Relaxed structures: LaFeSi

Films of LaFeSi with (100) faces were cut to different thicknesses. Each has the bulk's composition, and bare surfaces. Indices refer to the conventional cell of the ordered crystal (P4/nmm). The in-plane lattice was held at the bulk's, and all atoms relaxed.

The (100) surface of LaFeSi (P4/nmm), 6.1 Å film, relaxed in PBEsol (doubtful):
9
Lattice="4.0459 0 0 0 7.0225 0 0 0 17.0459" pbc="T T F"
La 0 1.867 6.272
Si 0 5.961 6.626
Fe 2.023 6.964 7.037
Fe 0 0.311 8.523
Si 2.023 1.628 8.523
La 2.023 4.685 8.523
Fe 2.023 6.964 10.008
Si 0 5.961 10.42
La 0 1.867 10.774

The (100) surface of LaFeSi (P4/nmm), 6.1 Å film, relaxed in r2SCAN (doubtful):
9
Lattice="4.0813 0 0 0 7.2333 0 0 0 17.0459" pbc="T T F"
La 0 1.872 6.258
Si 0 6.192 6.635
Fe 2.041 7.162 7.073
Fe 0 0.345 8.523
Si 2.041 1.664 8.523
La 2.041 4.832 8.523
Fe 2.041 7.162 9.973
Si 0 6.192 10.411
La 0 1.872 10.788

The (100) surface of LaFeSi (P4/nmm), 8.1 Å film, relaxed in r2SCAN (doubtful):
12
Lattice="4.0813 0 0 0 7.2333 0 0 0 19.0688" pbc="T T F"
La 0 1.743 6.197
Si 0 6.135 6.391
Fe 2.041 7.175 6.675
La 2.041 4.996 8.321
Fe 0 0.046 8.516
Si 2.041 1.119 8.593
Si 0 6.114 10.476
Fe 2.041 7.187 10.552
La 0 2.238 10.748
Fe 0 0.058 12.394
Si 2.041 1.098 12.678
La 2.041 5.49 12.871

The (100) surface of LaFeSi (P4/nmm), 10.1 Å film, relaxed in r2SCAN (doubtful):
15
Lattice="4.0813 0 0 0 7.2333 0 0 0 21.0918" pbc="T T F"
La 0 1.762 6.154
Si 0 6.155 6.4
Fe 2.041 7.174 6.667
La 2.041 5.098 8.371
Fe 0 0.119 8.523
Si 2.041 1.208 8.532
Fe 2.041 0.113 10.546
La 0 2.345 10.546
Si 0 6.27 10.546
Fe 0 0.119 12.568
Si 2.041 1.208 12.56
La 2.041 5.098 12.721
Fe 2.041 7.174 14.425
Si 0 6.155 14.691
La 0 1.762 14.937

The (100) surface of LaFeSi (P4/nmm), 12.1 Å film, relaxed in PBEsol (doubtful):
18
Lattice="4.0459 0 0 0 7.0225 0 0 0 23.1147" pbc="T T F"
La 0 1.763 6.22
Si 0 5.925 6.458
Fe 2.023 6.967 6.705
La 2.023 4.826 8.407
Fe 0 0.099 8.543
Si 2.023 1.207 8.568
Fe 2.023 0.035 10.548
Si 0 5.955 10.51
La 0 2.228 10.604
La 2.023 4.795 12.51
Si 2.023 1.068 12.605
Fe 0 6.987 12.566
Si 0 5.816 14.546
Fe 2.023 6.924 14.571
La 0 2.197 14.708
Fe 0 0.056 16.409
Si 2.023 1.097 16.656
La 2.023 5.259 16.895

The (100) surface of LaFeSi (P4/nmm), 12.1 Å film, relaxed in r2SCAN (doubtful):
18
Lattice="4.0813 0 0 0 7.2333 0 0 0 23.1147" pbc="T T F"
La 0 1.757 6.144
Si 0 6.155 6.41
Fe 2.041 7.187 6.658
La 2.041 5.037 8.365
Fe 0 0.111 8.512
Si 2.041 1.186 8.542
Fe 2.041 0.041 10.544
Si 0 6.189 10.495
La 0 2.235 10.601
La 2.041 4.999 12.514
Si 2.041 1.044 12.62
Fe 0 7.193 12.571
Si 0 6.047 14.573
Fe 2.041 7.123 14.602
La 0 2.196 14.75
Fe 0 0.046 16.457
Si 2.041 1.078 16.705
La 2.041 5.476 16.971
